Relaxed structures: Al8As7Sb

One point defect at a time was put into Al8As7Sb: Al vacancy (site 2 of 4); Al-on-As antisite (site 1 of 4). The perfect cell has 32 atoms. Its lattice was held, and the atoms relaxed.

Al8As7Sb (C2), relaxed in PBEsol:
{"group": "C2", "cell": {"a": 12.817, "b": 5.734, "c": 11.467, "beta": 116.55}, "sites": [["Al", "4c", 0.1237, 0.626, 0.1849], ["Al", "4c", 0.1239, 0.1291, 0.9372], ["Al", "4c", 0.1309, 0.1077, 0.4339], ["Al", "4c", 0.131, 0.637, 0.6989], ["As", "2a", 0, 0.3759, 0], ["As", "4c", 0.0002, 0.8752, 0.7548], ["As", "4c", 0.2474, 0.3746, 0.3709], ["As", "4c", 0.2475, 0.8752, 0.1209], ["Sb", "2b", 0, 0.3742, 0.5]]}

A neutral Al vacancy (site 2 of 4) in Al8As7Sb (C2), 32-atom cell, relaxed in PBEsol:
31
Lattice="-6.4086 2.867 -0.0003 6.4086 8.601 0.0003 -1.2822 -2.867 -10.2578" pbc="T T T"
Sb -1.278 -0.764 -10.226
Al -3.307 3.679 -9.743
Al 3.104 6.292 -9.511
As 1.203 2.262 -9.014
As 1.33 7.882 -8.876
Al -0.67 6.533 -8.374
Al -0.633 0.8 -8.215
As -2.586 2.271 -7.767
As 3.838 4.969 -7.541
Al -4.446 0.771 -7
Al 1.895 3.543 -6.998
As -0.039 5.018 -6.482
As -6.397 2.157 -6.333
Al -1.939 3.579 -5.773
Al 4.525 6.44 -5.626
As -3.889 4.934 -5.077
As 2.596 7.895 -5.098
Al 0.616 6.486 -4.538
Al 0.64 0.581 -4.316
As -1.286 2.1 -3.863
As -1.219 7.887 -3.692
Al -3.179 6.451 -3.257
Al -3.119 0.6 -3.096
As 1.297 5.009 -2.666
As -5.12 1.901 -2.37
Al -0.639 3.626 -2.028
As -2.563 5.014 -1.344
As 4.006 7.688 -1.213
Al 1.92 6.511 -0.788
Al -4.357 3.451 -0.628
Sb -0.159 8.398 -0.631

A neutral Al-on-As antisite (site 1 of 4) in Al8As7Sb (C2), 32-atom cell, spin-polarized, relaxed in PBEsol:
32
Lattice="-6.4086 2.867 -0.0003 6.4086 8.601 0.0003 -1.2822 -2.867 -10.2578" pbc="T T T"
Sb -1.283 -0.73 -10.241
Al -3.306 3.496 -9.62
Al 3.127 6.371 -9.463
As 1.31 2.187 -8.991
As 1.268 7.841 -8.861
Al -0.601 0.837 -8.26
Al -0.669 6.484 -8.259
As -2.578 2.168 -7.677
As 3.874 5.026 -7.514
Al -4.456 0.73 -7.019
Al 1.951 3.57 -7.047
As -0.006 4.939 -6.469
As -6.335 2.219 -6.418
Al -1.954 3.588 -5.776
Al 4.61 6.596 -5.666
As -3.856 5.009 -5.147
As 2.592 7.893 -5.116
Al 0.731 6.371 -4.594
Al 0.65 0.776 -4.509
As -1.309 2.148 -3.889
Al -1.282 7.696 -3.782
Al -3.237 0.748 -3.213
Al -3.26 6.31 -3.143
As -5.086 2.234 -2.621
As 1.288 4.985 -2.64
Al -0.723 9.619 -2.145
Al -0.672 3.637 -2.036
As 3.79 7.974 -1.255
As -2.613 4.909 -1.245
Al 1.998 6.373 -0.74
Al -4.414 3.429 -0.594
Sb -0.063 7.92 -0.175
